Relaxed structures: ScNbO4

In ScNbO4, every O atom was replaced by S or Se. Each began in the structure of ScNbO4, and the atoms and the lattice relaxed within its symmetry.

ScNbO4 (C2/m), relaxed in LC-ωPBE:
{"group": "C2/m", "cell": {"a": 12.831, "b": 3.888, "c": 6.818, "beta": 107.18}, "sites": [["Nb", "4i", 0.1012, 0, 0.7184], ["O", "4i", 0.0512, 0, 0.3657], ["O", "4i", 0.1305, 0.5, 0.6977], ["O", "4i", 0.1353, 0, 0.991], ["O", "4i", 0.2497, 0, 0.6447], ["Sc", "4i", 0.1986, 0, 0.3021]]}

ScNbS4 (C2/m), unstable to distortion according to a learned potential, relaxed in PBEsol:
{"group": "C2/m", "cell": {"a": 15.005, "b": 4.93, "c": 8.039, "beta": 107.35}, "sites": [["Nb", "4i", 0.1035, 0, 0.7021], ["S", "4i", 0.0576, 0, 0.3575], ["S", "4i", 0.1106, 0.5, 0.6628], ["S", "4i", 0.1499, 0, 0.9912], ["S", "4i", 0.2323, 0.5, 0.3397], ["Sc", "4i", 0.2219, 0, 0.3208]]}

ScNbS4 (C2/m), unstable to distortion according to a learned potential, relaxed in LC-ωPBE:
{"group": "C2/m", "cell": {"a": 15.328, "b": 4.918, "c": 8.143, "beta": 107.91}, "sites": [["Nb", "4i", 0.1004, 0, 0.7089], ["S", "4i", 0.055, 0, 0.3603], ["S", "4i", 0.1206, 0.5, 0.6647], ["S", "4i", 0.1422, 0, 0.9864], ["S", "4i", 0.2391, 0.5, 0.3403], ["Sc", "4i", 0.2179, 0, 0.3238]]}

ScNbSe4 (C2/m), unstable to distortion according to a learned potential, relaxed in PBEsol:
{"group": "C2/m", "cell": {"a": 15.535, "b": 5.178, "c": 8.38, "beta": 107.96}, "sites": [["Nb", "4i", 0.1057, 0, 0.7005], ["Sc", "4i", 0.2273, 0, 0.3278], ["Se", "4i", 0.059, 0, 0.3564], ["Se", "4i", 0.1028, 0.5, 0.6466], ["Se", "4i", 0.1564, 0, 0.9935], ["Se", "4i", 0.2251, 0.5, 0.3301]]}

ScNbSe4 (C2/m), unstable to distortion according to a learned potential, relaxed in LC-ωPBE:
{"group": "C2/m", "cell": {"a": 15.99, "b": 5.168, "c": 8.493, "beta": 108.42}, "sites": [["Nb", "4i", 0.1007, 0, 0.7092], ["Sc", "4i", 0.2219, 0, 0.3308], ["Se", "4i", 0.0563, 0, 0.3616], ["Se", "4i", 0.1164, 0.5, 0.6521], ["Se", "4i", 0.1443, 0, 0.9897], ["Se", "4i", 0.2355, 0.5, 0.3317]]}
